Relaxed structures: CdCrF6

In CdCrF6, every Cd atom was replaced by Ca, Mn, Zn or Hg. Each began in the structure of CdCrF6, and the atoms and the lattice relaxed within its symmetry.

CdCrF6 (R-3), spin-polarized, relaxed in PBEsol (VASP):
{"group": "R-3", "cell": {"a": 5.139, "c": 14.079}, "sites": [["Cd", "3a", 0, 0, 0], ["Cr", "3b", 0, 0, 0.5], ["F", "18f", 0.0041, 0.7121, 0.5752]]}

CdCrF6 (R-3), spin-polarized, relaxed in LDA+U (our DFT code):
{"group": "R-3", "cell": {"a": 4.935, "c": 13.917}, "sites": [["Cd", "3a", 0, 0, 0], ["Cr", "3b", 0, 0, 0.5], ["F", "18f", 0.0149, 0.7097, 0.4239]]}

CdCrF6 (R-3), spin-polarized, relaxed in r2SCAN+rVV10 (our DFT code):
{"group": "R-3", "cell": {"a": 5.004, "c": 14.049}, "sites": [["Cd", "3a", 0, 0, 0], ["Cr", "3b", 0, 0, 0.5], ["F", "18f", 0.0137, 0.7107, 0.4245]]}

CdCrF6 (R-3), spin-polarized, relaxed in HSE06 (our DFT code):
{"group": "R-3", "cell": {"a": 5.399, "c": 14.008}, "sites": [["Cd", "3a", 0, 0, 0], ["Cr", "3b", 0, 0, 0.5], ["F", "18f", 0.04, 0.6233, 0.2418]]}

CdCrF6 (R-3), spin-polarized, relaxed in HISS (our DFT code):
{"group": "R-3", "cell": {"a": 5.421, "c": 13.964}, "sites": [["Cd", "3a", 0, 0, 0], ["Cr", "3b", 0, 0, 0.5], ["F", "18f", 0.039, 0.4251, 0.2418]]}

CaCrF6 (R-3), spin-polarized, relaxed in PBEsol (VASP):
{"group": "R-3", "cell": {"a": 5.462, "c": 14.112}, "sites": [["Ca", "3a", 0, 0, 0], ["Cr", "3b", 0, 0, 0.5], ["F", "18f", 0.0386, 0.6152, 0.2414]]}

CaCrF6 (R-3), spin-polarized, relaxed in LDA+U (our DFT code):
{"group": "R-3", "cell": {"a": 5.015, "c": 14.122}, "sites": [["Ca", "3a", 0, 0, 0], ["Cr", "3b", 0, 0, 0.5], ["F", "18f", 0.0058, 0.2954, 0.4248]]}

CaCrF6 (R-3), spin-polarized, relaxed in r2SCAN+rVV10 (our DFT code):
{"group": "R-3", "cell": {"a": 5.089, "c": 14.273}, "sites": [["Ca", "3a", 0, 0, 0], ["Cr", "3b", 0, 0, 0.5], ["F", "18f", 0.0055, 0.2937, 0.4255]]}

CaCrF6 (R-3), spin-polarized, relaxed in HSE06 (our DFT code) (doubtful: it relaxed to a cell whose proportions differ from the given one's by over 8%):
{"group": "R-3", "cell": {"a": 5.681, "c": 14.121}, "sites": [["Ca", "3a", 0, 0, 0], ["Cr", "3b", 0, 0, 0.5], ["F", "18f", 0.0382, 0.5693, 0.2411]]}

CaCrF6 (R-3), spin-polarized, relaxed in HISS (our DFT code) (doubtful: it relaxed to a cell whose proportions differ from the given one's by over 8%):
{"group": "R-3", "cell": {"a": 5.71, "c": 14.09}, "sites": [["Ca", "3a", 0, 0, 0], ["Cr", "3b", 0, 0, 0.5], ["F", "18f", 0.0379, 0.5521, 0.241]]}

MnCrF6 (R-3), spin-polarized, unstable to distortion according to a learned potential, relaxed in PBEsol (VASP):
{"group": "R-3", "cell": {"a": 5.0, "c": 13.337}, "sites": [["Cr", "3b", 0, 0, 0.5], ["F", "18f", 0.0069, 0.6254, 0.2484], ["Mn", "3a", 0, 0, 0]]}

MnCrF6 (R-3), spin-polarized, unstable to distortion according to a learned potential, relaxed in r2SCAN+rVV10 (our DFT code):
{"group": "R-3", "cell": {"a": 4.867, "c": 13.387}, "sites": [["Cr", "3b", 0, 0, 0.5], ["F", "18f", 0.0045, 0.6415, 0.249], ["Mn", "3a", 0, 0, 0]]}

ZnCrF6 (R-3), spin-polarized, relaxed in LDA+U (our DFT code):
{"group": "R-3", "cell": {"a": 4.815, "c": 13.219}, "sites": [["Cr", "3b", 0, 0, 0.5], ["F", "18f", 0.013, 0.3121, 0.58], ["Zn", "3a", 0, 0, 0]]}

ZnCrF6 (R-3), spin-polarized, relaxed in r2SCAN+rVV10 (our DFT code):
{"group": "R-3", "cell": {"a": 4.876, "c": 13.337}, "sites": [["Cr", "3b", 0, 0, 0.5], ["F", "18f", 0.0174, 0.7044, 0.5795], ["Zn", "3a", 0, 0, 0]]}

ZnCrF6 (R-3), spin-polarized, relaxed in HISS (our DFT code):
{"group": "R-3", "cell": {"a": 5.172, "c": 13.268}, "sites": [["Cr", "3b", 0, 0, 0.5], ["F", "18f", 0.021, 0.6001, 0.2457], ["Zn", "3a", 0, 0, 0]]}

MnCrF6 (R-3), held on the lattice of CdCrF6, spin-polarized, relaxed in r2SCAN (our DFT code) (doubtful):
{"group": "R-3", "cell": {"a": 5.119, "c": 14.08}, "sites": [["Cr", "3b", 0, 0, 0.5], ["F", "18f", 0.0017, 0.4151, 0.2492], ["Mn", "3a", 0, 0, 0]]}

MnCrF6 (R-3), held on the lattice of CdCrF6, spin-polarized, relaxed in PBEsol (VASP):
{"group": "R-3", "cell": {"a": 5.139, "c": 14.078}, "sites": [["Cr", "3b", 0, 0, 0.5], ["F", "18f", 0.0049, 0.5846, 0.2474], ["Mn", "3a", 0, 0, 0]]}

MnCrF6 (R-3), held on the lattice of CdCrF6, spin-polarized, relaxed in r2SCAN+rVV10 (our DFT code):
{"group": "R-3", "cell": {"a": 5.003, "c": 14.05}, "sites": [["Cr", "3b", 0, 0, 0.5], ["F", "18f", 0.0027, 0.3937, 0.2489], ["Mn", "3a", 0, 0, 0]]}
